Relaxed structures: Ga2AlPAs2

Biaxial strain was applied to Ga2AlPAs2 in the (010) plane. Positive strain is tensile. Indices refer to the conventional cell of the ordered crystal (Imm2). On the tetragonal axes of the simpler crystal in which Al and Ga aren't told apart, (010) is of the type {100}. The atoms and the rest of the lattice relaxed, so that the only stress is the imposed one.

Ga2AlPAs2 (Imm2), relaxed in LDA (GPAW):
{"group": "Imm2", "cell": {"a": 3.94, "b": 3.943, "c": 16.65}, "sites": [["Al", "2b", 0, 0.5, 0.3371], ["As", "2a", 0, 0, 0.2521], ["As", "2a", 0, 0, 0.5816], ["Ga", "2b", 0, 0.5, 0.6667], ["Ga", "2b", 0, 0.5, 0.9964], ["P", "2a", 0, 0, 0.9161]]}

Ga2AlPAs2 (Imm2), -1% biaxial strain in the (010) plane, relaxed in PBEsol (VASP):
{"group": "Imm2", "cell": {"a": 3.921, "b": 3.985, "c": 16.572}, "sites": [["Al", "2a", 0, 0, 0.6622], ["As", "2b", 0, 0.5, 0.2486], ["As", "2b", 0, 0.5, 0.919], ["Ga", "2a", 0, 0, 0.0034], ["Ga", "2a", 0, 0, 0.3331], ["P", "2b", 0, 0.5, 0.5837]]}

Ga2AlPAs2 (Imm2), -1% biaxial strain in the (010) plane, relaxed in LDA (GPAW):
{"group": "Imm2", "cell": {"a": 3.904, "b": 3.966, "c": 16.484}, "sites": [["Al", "2a", 0, 0, 0.6624], ["As", "2b", 0, 0.5, 0.2482], ["As", "2b", 0, 0.5, 0.9188], ["Ga", "2a", 0, 0, 0.0032], ["Ga", "2a", 0, 0, 0.3329], ["P", "2b", 0, 0.5, 0.5844]]}

Ga2AlPAs2 (Imm2), -2% biaxial strain in the (010) plane, relaxed in PBEsol (VASP):
{"group": "Imm2", "cell": {"a": 3.882, "b": 4.012, "c": 16.405}, "sites": [["Al", "2b", 0, 0.5, 0.6617], ["As", "2a", 0, 0, 0.249], ["As", "2a", 0, 0, 0.9195], ["Ga", "2b", 0, 0.5, 0.0031], ["Ga", "2b", 0, 0.5, 0.3326], ["P", "2a", 0, 0, 0.5842]]}

Ga2AlPAs2 (Imm2), -2% biaxial strain in the (010) plane, relaxed in LDA (GPAW):
{"group": "Imm2", "cell": {"a": 3.864, "b": 3.993, "c": 16.317}, "sites": [["Al", "2a", 0, 0, 0.6619], ["As", "2b", 0, 0.5, 0.2486], ["As", "2b", 0, 0.5, 0.9193], ["Ga", "2a", 0, 0, 0.0029], ["Ga", "2a", 0, 0, 0.3323], ["P", "2b", 0, 0.5, 0.585]]}

Ga2AlPAs2 (Imm2), -3% biaxial strain in the (010) plane, relaxed in PBEsol (VASP):
{"group": "Imm2", "cell": {"a": 3.842, "b": 4.041, "c": 16.237}, "sites": [["Al", "2b", 0, 0.5, 0.6611], ["As", "2a", 0, 0, 0.2495], ["As", "2a", 0, 0, 0.92], ["Ga", "2b", 0, 0.5, 0.0027], ["Ga", "2b", 0, 0.5, 0.332], ["P", "2a", 0, 0, 0.5848]]}

Ga2AlPAs2 (Imm2), -3% biaxial strain in the (010) plane, relaxed in LDA (GPAW):
{"group": "Imm2", "cell": {"a": 3.825, "b": 4.023, "c": 16.151}, "sites": [["Al", "2b", 0, 0.5, 0.6613], ["As", "2a", 0, 0, 0.2491], ["As", "2a", 0, 0, 0.9198], ["Ga", "2b", 0, 0.5, 0.0024], ["Ga", "2b", 0, 0.5, 0.3317], ["P", "2a", 0, 0, 0.5856]]}

Ga2AlPAs2 (Imm2), -3% biaxial strain in the (010) plane, other dimensions held, relaxed in PBEsol (VASP):
{"group": "Imm2", "cell": {"a": 3.842, "b": 3.961, "c": 16.237}, "sites": [["Al", "2b", 0, 0.5, 0.6616], ["As", "2a", 0, 0, 0.249], ["As", "2a", 0, 0, 0.9195], ["Ga", "2b", 0, 0.5, 0.0031], ["Ga", "2b", 0, 0.5, 0.3326], ["P", "2a", 0, 0, 0.5842]]}

Ga2AlPAs2 (Imm2), -3% biaxial strain in the (010) plane, other dimensions held, relaxed in LDA (GPAW):
{"group": "Imm2", "cell": {"a": 3.825, "b": 3.94, "c": 16.151}, "sites": [["Al", "2a", 0, 0, 0.6619], ["As", "2b", 0, 0.5, 0.2486], ["As", "2b", 0, 0.5, 0.9193], ["Ga", "2a", 0, 0, 0.0029], ["Ga", "2a", 0, 0, 0.3323], ["P", "2b", 0, 0.5, 0.585]]}
